Relaxed structures: Mg4S2SeTe

Biaxial strain was applied to Mg4S2SeTe in the (0001) plane. Positive strain is tensile. Indices refer to the conventional cell of the ordered crystal (P3m1). The atoms and the rest of the lattice relaxed, so that the only stress is the imposed one.

Mg4S2SeTe (P3m1), -2% biaxial strain in the (0001) plane, relaxed in PBEsol (VASP):
{"group": "P3m1", "cell": {"a": 4.122, "c": 13.776}, "sites": [["Mg", "1a", 0, 0, 0.2662], ["Mg", "1a", 0, 0, 0.7463], ["Mg", "1c", "2/3", "1/3", 0.5178], ["Mg", "1c", "2/3", "1/3", 0.974], ["S", "1a", 0, 0, 0.9234], ["S", "1c", "2/3", "1/3", 0.6951], ["Se", "1a", 0, 0, 0.4528], ["Te", "1c", "2/3", "1/3", 0.176]]}

Mg4S2SeTe (P3m1), -1% biaxial strain in the (0001) plane, relaxed in PBEsol (VASP):
{"group": "P3m1", "cell": {"a": 4.164, "c": 13.639}, "sites": [["Mg", "1a", 0, 0, 0.2654], ["Mg", "1a", 0, 0, 0.7452], ["Mg", "1c", "2/3", "1/3", 0.5172], ["Mg", "1c", "2/3", "1/3", 0.9722], ["S", "1a", 0, 0, 0.9242], ["S", "1c", "2/3", "1/3", 0.6963], ["Se", "1a", 0, 0, 0.4543], ["Te", "1c", "2/3", "1/3", 0.1769]]}

Mg4S2SeTe (P3m1), +1% biaxial strain in the (0001) plane, relaxed in PBEsol (VASP):
{"group": "P3m1", "cell": {"a": 4.248, "c": 13.339}, "sites": [["Mg", "1a", 0, 0, 0.2637], ["Mg", "1a", 0, 0, 0.7428], ["Mg", "1c", "2/3", "1/3", 0.5158], ["Mg", "1c", "2/3", "1/3", 0.968], ["S", "1a", 0, 0, 0.9257], ["S", "1c", "2/3", "1/3", 0.6992], ["Se", "1a", 0, 0, 0.4577], ["Te", "1c", "2/3", "1/3", 0.1787]]}

Mg4S2SeTe (P3m1), +2% biaxial strain in the (0001) plane, relaxed in PBEsol (VASP):
{"group": "P3m1", "cell": {"a": 4.29, "c": 13.165}, "sites": [["Mg", "1a", 0, 0, 0.2628], ["Mg", "1a", 0, 0, 0.7414], ["Mg", "1c", "2/3", "1/3", 0.5152], ["Mg", "1c", "2/3", "1/3", 0.9653], ["S", "1a", 0, 0, 0.9266], ["S", "1c", "2/3", "1/3", 0.7009], ["Se", "1a", 0, 0, 0.4598], ["Te", "1c", "2/3", "1/3", 0.1797]]}

Mg4S2SeTe (P3m1), +2% biaxial strain in the (0001) plane, other dimensions held, relaxed in PBEsol (VASP):
{"group": "P3m1", "cell": {"a": 4.29, "c": 13.495}, "sites": [["Mg", "1a", 0, 0, 0.2636], ["Mg", "1a", 0, 0, 0.7432], ["Mg", "1c", "2/3", "1/3", 0.5158], ["Mg", "1c", "2/3", "1/3", 0.969], ["S", "1a", 0, 0, 0.9253], ["S", "1c", "2/3", "1/3", 0.6983], ["Se", "1a", 0, 0, 0.4572], ["Te", "1c", "2/3", "1/3", 0.1793]]}
